Relaxed structures from a DFT study of interstitial Cu in Bi2Te3 (R-3m)

They can include metastable forms and reference structures, such as a clean host or a free molecule. Learned potentials proposed many of the starting structures, and made any amorphous part.

A periodic cell (Bi20CuTe30, charge -1), relaxed in HSE06:
51
Lattice="-10.9873 3.8061 0 -2.1975 6.3435 -10.4599 -2.1975 -8.8809 -10.4599" pbc="T T T"
Bi -13.164 -0.046 -18.884
Bi -8.754 0.007 -18.868
Te -10.971 -1.321 -17.18
Te -6.585 -1.321 -17.17
Te -13.226 2.47 -17.174
Te -4.357 -2.51 -14.25
Te -13.161 -2.51 -14.211
Te -8.777 -2.509 -14.224
Te -10.972 1.282 -14.231
Te -6.617 1.306 -14.211
Te -13.183 5.148 -14.213
Te -8.778 5.108 -14.229
Bi -11.026 3.841 -12.567
Bi -10.985 -3.808 -12.51
Bi -6.575 -3.772 -12.517
Bi -13.192 0.046 -12.535
Bi -8.835 -0.016 -12.498
Bi -4.403 0.038 -12.514
Bi -6.682 3.745 -12.473
Bi -13.145 7.663 -12.427
Te -8.78 -5.087 -10.47
Te -4.394 -5.054 -10.453
Te -11.012 -1.288 -10.451
Te -6.6 -1.278 -10.468
Te -2.223 -1.26 -10.471
Te -4.383 2.518 -10.477
Te -10.981 6.329 -10.47
Te -6.557 6.371 -10.456
Te -13.157 -5.06 -10.435
Te -8.847 2.513 -10.447
Bi -4.419 -2.57 -8.456
Bi -6.653 1.268 -8.492
Bi -2.186 1.266 -8.455
Bi -8.683 5.142 -8.521
Bi -2.199 -6.414 -8.393
Bi -8.816 -2.573 -8.419
Bi -11.014 1.252 -8.415
Bi -4.37 5.029 -8.402
Te -6.614 3.766 -6.756
Te -6.631 -3.831 -6.691
Te -8.822 -0.033 -6.722
Te -4.452 -0.025 -6.715
Te -10.917 3.801 -6.736
Te -2.207 3.757 -6.701
Te -2.252 -3.763 -6.62
Cu -2.175 -1.211 -6.206
Te -8.759 2.556 -3.772
Te -4.346 2.581 -3.757
Te -2.231 -1.269 -3.608
Bi -6.576 1.303 -2.078
Bi -2.156 1.334 -2.025

A periodic cell (Bi20CuTe30, charge +1), relaxed in DD-RSH-CAM:
51
Lattice="-10.9873 3.8061 0 -2.1975 6.3435 -10.4599 -2.1975 -8.8809 -10.4599" pbc="T T T"
Te -15.362 1.257 -20.903
Bi -13.161 -0.042 -18.855
Bi -8.785 -0.03 -18.847
Te -10.983 -1.343 -17.129
Te -6.599 -1.34 -17.128
Te -13.218 2.465 -17.141
Te -8.822 2.475 -17.115
Te -13.143 -2.496 -14.251
Te -8.766 -2.52 -14.279
Te -4.372 -2.504 -14.258
Te -10.969 1.298 -14.266
Te -13.164 5.101 -14.264
Te -6.587 1.296 -14.247
Te -8.768 5.101 -14.239
Bi -8.802 -0.022 -12.551
Bi -10.965 -3.809 -12.511
Bi -6.591 -3.8 -12.53
Bi -13.181 0.025 -12.515
Bi -4.403 -0.008 -12.502
Bi -11.008 3.805 -12.538
Bi -6.666 3.764 -12.462
Bi -13.112 7.545 -12.48
Te -8.779 -5.096 -10.459
Te -4.397 -5.071 -10.456
Te -6.599 -1.295 -10.464
Te -2.208 -1.285 -10.456
Te -4.39 2.519 -10.459
Te -10.963 6.312 -10.459
Te -10.991 -1.282 -10.448
Te -8.839 2.494 -10.438
Te -6.568 6.329 -10.445
Bi -2.198 -6.476 -8.501
Bi -6.677 1.265 -8.52
Bi -8.704 5.084 -8.48
Bi -8.805 -2.579 -8.4
Bi -4.448 -2.568 -8.423
Bi -11.02 1.206 -8.402
Bi -2.199 1.275 -8.448
Bi -4.383 5.03 -8.381
Te -8.812 -0.058 -6.689
Te -4.476 -0.025 -6.7
Te -6.611 3.734 -6.704
Te -2.199 3.741 -6.661
Te -10.971 3.781 -6.699
Te -2.261 -3.892 -6.637
Cu -2.232 -1.295 -6.179
Te -8.761 2.562 -3.778
Te -4.355 2.572 -3.796
Te -2.196 -1.259 -3.575
Bi -6.561 1.286 -2.051
Bi -2.165 1.369 -2.022

A periodic cell (Bi20CuTe30, atomic moments summing to 0.7 μB), relaxed in DD-RSH-CAM:
51
Lattice="-10.9873 3.8061 0 -2.1975 6.3435 -10.4599 -2.1975 -8.8809 -10.4599" pbc="T T T"
Bi -13.161 -0.051 -18.862
Bi -8.775 -0.021 -18.85
Te -10.979 -1.341 -17.14
Te -6.594 -1.334 -17.139
Te -13.218 2.462 -17.148
Te -8.824 2.485 -17.12
Te -8.77 -2.525 -14.266
Te -4.364 -2.514 -14.258
Te -10.967 1.283 -14.259
Te -13.168 5.103 -14.25
Te -13.151 -2.512 -14.24
Te -6.595 1.293 -14.233
Te -8.77 5.097 -14.237
Bi -10.972 -3.815 -12.51
Bi -6.587 -3.797 -12.528
Bi -13.185 0.023 -12.524
Bi -8.814 -0.028 -12.537
Bi -4.402 0.001 -12.506
Bi -11.011 3.808 -12.548
Bi -6.673 3.752 -12.46
Bi -13.126 7.573 -12.466
Te -8.779 -5.097 -10.461
Te -4.397 -5.067 -10.452
Te -6.596 -1.296 -10.465
Te -2.212 -1.281 -10.461
Te -4.389 2.511 -10.46
Te -10.965 6.31 -10.462
Te -10.996 -1.291 -10.449
Te -8.844 2.497 -10.441
Te -6.565 6.338 -10.445
Te -13.159 10.13 -10.445
Bi -2.197 -6.462 -8.47
Bi -6.672 1.261 -8.509
Bi -8.695 5.095 -8.489
Bi -8.807 -2.583 -8.404
Bi -4.435 -2.569 -8.43
Bi -11.016 1.214 -8.402
Bi -2.195 1.268 -8.449
Bi -4.375 5.024 -8.385
Te -8.815 -0.056 -6.691
Te -4.476 -0.018 -6.704
Te -6.608 3.739 -6.714
Te -2.201 3.743 -6.667
Te -10.956 3.78 -6.706
Te -2.256 -3.862 -6.634
Cu -2.227 -1.278 -6.183
Te -8.761 2.551 -3.779
Te -4.352 2.567 -3.787
Te -2.209 -1.267 -3.58
Bi -6.569 1.286 -2.059
Bi -2.164 1.354 -2.021

A periodic cell (Bi20CuTe30, charge -1), relaxed in DD-RSH-CAM:
51
Lattice="-10.9873 3.8061 0 -2.1975 6.3435 -10.4599 -2.1975 -8.8809 -10.4599" pbc="T T T"
Bi -13.165 -0.044 -18.877
Bi -8.757 0.01 -18.861
Te -10.973 -1.319 -17.159
Te -6.589 -1.321 -17.147
Te -13.228 2.471 -17.15
Te -4.352 -2.506 -14.273
Te -10.97 1.283 -14.256
Te -8.777 5.111 -14.255
Te -13.158 -2.504 -14.235
Te -8.776 -2.507 -14.246
Te -6.615 1.308 -14.232
Te -13.181 5.156 -14.24
Bi -11.025 3.842 -12.578
Bi -10.984 -3.809 -12.519
Bi -6.574 -3.772 -12.527
Bi -13.19 0.046 -12.541
Bi -8.834 -0.014 -12.506
Bi -4.401 0.039 -12.523
Bi -6.69 3.743 -12.472
Bi -13.136 7.654 -12.428
Te -8.78 -5.084 -10.47
Te -4.395 -5.051 -10.452
Te -11.013 -1.29 -10.453
Te -6.6 -1.278 -10.47
Te -2.223 -1.256 -10.471
Te -4.384 2.519 -10.476
Te -10.973 6.33 -10.468
Te -6.555 6.375 -10.459
Te -13.157 -5.062 -10.439
Te -8.854 2.515 -10.448
Bi -4.421 -2.574 -8.451
Bi -6.657 1.271 -8.487
Bi -8.682 5.142 -8.514
Bi -2.201 -6.42 -8.393
Bi -8.817 -2.57 -8.412
Bi -11.013 1.246 -8.413
Bi -2.187 1.269 -8.447
Bi -4.372 5.03 -8.397
Te -6.635 -3.829 -6.668
Te -8.825 -0.029 -6.698
Te -4.463 -0.03 -6.702
Te -10.912 3.798 -6.725
Te -6.615 3.767 -6.734
Te -2.211 3.758 -6.677
Te -2.252 -3.794 -6.609
Cu -2.175 -1.228 -6.186
Te -8.759 2.555 -3.795
Te -4.34 2.584 -3.783
Te -2.228 -1.273 -3.585
Bi -6.572 1.307 -2.087
Bi -2.154 1.345 -2.029
